Relaxed structures: KY2AgO4

Films of KY2AgO4 with (010) faces were cut to different thicknesses. Each has the bulk's composition, and bare surfaces. Indices refer to the conventional cell of the ordered crystal (C2/m). On the hexagonal axes of the simpler crystal in which K and Ag aren't told apart, (010) is of the type {11-20}. The in-plane lattice was held at the bulk's, and all atoms relaxed.

The (010) surface of KY2AgO4 (C2/m), 3.4 Å film, relaxed in PBEsol (Quantum ESPRESSO):
16
Lattice="5.9635 0.0059 0 -2.1416 11.5882 0 0 0 14.7121" pbc="T T F"
K 2.982 0.003 5.711
O 5.128 1.912 6.278
O -1.306 9.682 6.278
Ag 0 0 6.46
Y 0.968 3.139 6.858
Y 2.854 8.455 6.858
O 2.785 4.228 7.139
O 1.037 7.366 7.139
O 2.108 1.572 7.573
O 1.714 10.022 7.573
Y 3.924 2.661 7.854
Y -0.102 8.933 7.854
Ag -1.071 5.794 8.252
O -0.235 3.888 8.434
O 4.057 7.706 8.434
K 1.911 5.797 9.001

The (010) surface of KY2AgO4 (C2/m), 5.1 Å film, relaxed in PBEsol (Quantum ESPRESSO):
24
Lattice="5.9635 0.0059 0 -2.1416 11.5882 0 0 0 16.4241" pbc="T T F"
K 2.982 0.003 6.429
Ag -1.071 5.794 6.538
O -0.263 1.814 6.611
Y 1.489 2.998 6.613
O 3.404 4.215 6.603
O 0.418 7.379 6.603
Y 2.333 8.596 6.613
O 4.085 9.78 6.611
Ag 0 0 8.212
O 2.499 1.897 8.212
Y 4.524 2.963 8.212
O 0.538 3.929 8.212
K 1.911 5.797 8.212
O 3.284 7.665 8.212
Y -0.702 8.631 8.212
O 1.323 9.697 8.212
O -0.263 1.814 9.813
Y 1.489 2.998 9.811
O 3.404 4.215 9.821
O 0.418 7.379 9.821
Y 2.333 8.596 9.811
O 4.085 9.78 9.813
Ag -1.071 5.794 9.886
K 2.982 0.003 9.995

The (010) surface of KY2AgO4 (C2/m), 6.8 Å film, relaxed in PBEsol (Quantum ESPRESSO):
32
Lattice="5.9635 0.0059 0 -2.1416 11.5882 0 0 0 18.1362" pbc="T T F"
K 2.982 0.003 5.247
O -0.21 2.029 6.015
O 4.032 9.565 6.015
Ag 0 0 6.087
Y 1.507 3.271 6.586
Y 2.315 8.323 6.586
Ag -1.071 5.794 6.822
O 3.334 4.478 6.883
O 0.488 7.116 6.883
O 2.715 1.694 7.047
O 1.107 9.9 7.047
Y 4.475 2.756 7.643
Y -0.653 8.838 7.643
O 0.471 3.657 8.37
O 3.351 7.937 8.37
K 1.911 5.797 9.038
K 2.982 0.003 9.098
O 4.421 2.143 9.766
O -0.599 9.451 9.766
Y 0.418 3.044 10.493
Y 3.404 8.55 10.493
O 2.177 4.106 11.089
O 1.645 7.488 11.089
Ag 0 0 11.314
O 1.559 1.322 11.253
O 2.263 10.272 11.253
Y 3.386 2.529 11.551
Y 0.436 9.065 11.551
Ag -1.071 5.794 12.049
O 5.102 3.771 12.122
O -1.28 7.823 12.122
K 1.911 5.797 12.889

The (010) surface of KY2AgO4 (C2/m), 8.6 Å film, relaxed in PBEsol (Quantum ESPRESSO):
40
Lattice="5.9635 0.0059 0 -2.1416 11.5882 0 0 0 19.8483" pbc="T T F"
K 2.982 0.003 6.301
Ag 0 0 6.424
O 5.559 1.982 6.409
O -1.737 9.612 6.409
Y 1.433 3.151 6.643
Ag -1.071 5.794 6.63
Y 2.389 8.443 6.643
O 3.306 4.355 6.678
O 0.516 7.239 6.678
O 2.418 1.873 8.035
O 1.404 9.721 8.035
Y 4.391 2.988 8.16
Y -0.569 8.606 8.16
O 0.448 3.889 8.3
O 3.374 7.705 8.3
K 1.911 5.797 8.469
K 2.982 0.003 9.924
O 5.234 1.849 9.924
Y 1.271 2.635 9.924
O 3.431 4.094 9.924
Ag -1.071 5.794 9.924
O 0.391 7.5 9.924
Y 2.551 8.959 9.924
O -1.412 9.745 9.924
K 1.911 5.797 11.379
O 0.448 3.889 11.548
O 3.374 7.705 11.548
Y 4.391 2.988 11.689
Y -0.569 8.606 11.689
O 2.418 1.873 11.813
O 1.404 9.721 11.813
Y 1.433 3.151 13.205
O 3.306 4.355 13.17
Ag -1.071 5.794 13.218
O 0.516 7.239 13.17
Y 2.389 8.443 13.205
Ag 0 0 13.425
O 5.559 1.982 13.439
O -1.737 9.612 13.439
K 2.982 0.003 13.547
